Computed properties of In2HfTaSi2 (P-3m1)

This crystal was modelled from Mg2HfZrSi2 (P-3m1; itself made from ZrBeSi by substitution) by replacing Mg by In, then replacing Zr by Ta.

VASP relaxed the cell in PBE, with PBE PAW potentials (Si, In_d, Hf_pv, Ta_pv), a 500 eV cutoff, Gaussian smearing of 0.1 eV. That geometry also served for LAK (VASP). A copy was also relaxed with the machine-learned potential SevenNet-0.

Computing times, on virtual CPUs of a shared server
Method | k-points | One run
PBE (VASP) | 9×9×6 | 2.5 min on 1 CPU
LAK (VASP) | 9×9×6 | 7 min on 2 CPUs
SevenNet-0 | n/a | under 1 s on 1 CPU
One run is the wall time to compute the 6-atom cell from scratch, at fixed geometry with those k-points, plus any analysis of its bands, orbitals and charges, which differs between methods.

A machine-learned potential finds that this structure, once disturbed, distorts and gains at least 269 meV per atom. The density of states is a broadened average over interpolated bands, and can be 20% or more from the value at the Fermi level itself.

Trigonal, P-3m1 (No. 164), with a = 4.796 Å, c = 5.621 Å
In 2d (1/3, 2/3, 0.251)
Si 2d (2/3, 1/3, 0.267)
Ta 1b (0, 0, 1/2)
Hf 1a (0, 0, 0)

At 0 K, SevenNet-0 finds it unstable against strain. In PBE it is unstable against its elements.

Method | Formation energy (eV/atom) | Volume per atom (Å³) | Density of states at E_F (states/eV per atom)
PBE | 0.219 | 18.66 | 0.48
SevenNet-0 | 0.161 | 19.02 | n/a
LAK | n/a | n/a | 0.35

It has no band gap in PBE.